Ta2NbSnSe8 (Pmm2)

Ta2NbSnSe8 was derived from Ta2NbWSe8 (Pmm2; itself made from WSe2 by substitution) by replacing W by Sn.

Structure relaxed by r2SCAN+rVV10 in the program VASP. Relaxed separately: rev-vdW-DF2 (VASP).

Computing times, on virtual CPUs of a shared AMD EPYC server
Method | k-points | One run
r2SCAN+rVV10 (VASP) | 10×3×6 | 4.7 min on 16 CPUs
rev-vdW-DF2 (VASP) | 10×3×6 | 2.3 min on 12 CPUs
r2SCAN-L (VASP) | 10×3×6 | 5.4 min on 6 CPUs
One run is the wall time to compute the 12-atom cell from scratch, at fixed geometry with those k-points, plus any analysis of its bands, orbitals and charges, which differs between methods.

A machine-learned potential finds that this structure, once disturbed, distorts and gains at least 14 meV per atom. The density of states is a broadened average over interpolated bands, and can be 20% or more from the value at the Fermi level itself.

The crystal is orthorhombic, Pmm2 (No. 25), with a = 3.539 Å, b = 12.924 Å, c = 6.200 Å. Its sites are Se 2g (0, 0.3673, 0.641), 2h (1/2, 0.1241, 0.837), 2h (1/2, 0.3700, 0.186), 2g (0, 0.1286, 0.336); Nb 1c (1/2, 0, 0.180); Ta 1a (0, 0, 0.657), 1b (0, 1/2, 0.332); Sn 1d (1/2, 1/2, 0.833).

Formation energy (eV/atom): r2SCAN+rVV10 gives −0.688, rev-vdW-DF2 gives −0.591
Volume per atom (Å³): r2SCAN+rVV10 gives 23.63, rev-vdW-DF2 gives 23.39
Density of states within 0.4 eV of E_F (states/eV per atom): r2SCAN+rVV10 gives 0.55, rev-vdW-DF2 gives 0.63

It has no band gap in r2SCAN+rVV10, and the states at the Fermi level are mainly Ta d, Se p and Nb d.